Relaxed structures: Ti5NbC3N3

In Ti5NbC3N3, every Ti atom was replaced by Si, V, Zr or Hf. Each began in the structure of Ti5NbC3N3, and the atoms and the lattice relaxed within its symmetry.

Hf5NbC3N3 (P3m1), held on the lattice of Ti5NbC3N3, relaxed in PBE (VASP):
{"group": "P3m1", "cell": {"a": 3.05, "c": 15.027}, "sites": [["C", "1a", 0, 0, 0.2522], ["C", "1b", "1/3", "2/3", 0.9159], ["C", "1c", "2/3", "1/3", 0.5803], ["Hf", "1a", 0, 0, 0.9995], ["Hf", "1b", "1/3", "2/3", 0.1685], ["Hf", "1b", "1/3", "2/3", 0.6629], ["Hf", "1c", "2/3", "1/3", 0.3357], ["Hf", "1c", "2/3", "1/3", 0.8329], ["N", "1a", 0, 0, 0.7478], ["N", "1b", "1/3", "2/3", 0.419], ["N", "1c", "2/3", "1/3", 0.0841], ["Nb", "1a", 0, 0, 0.5012]]}
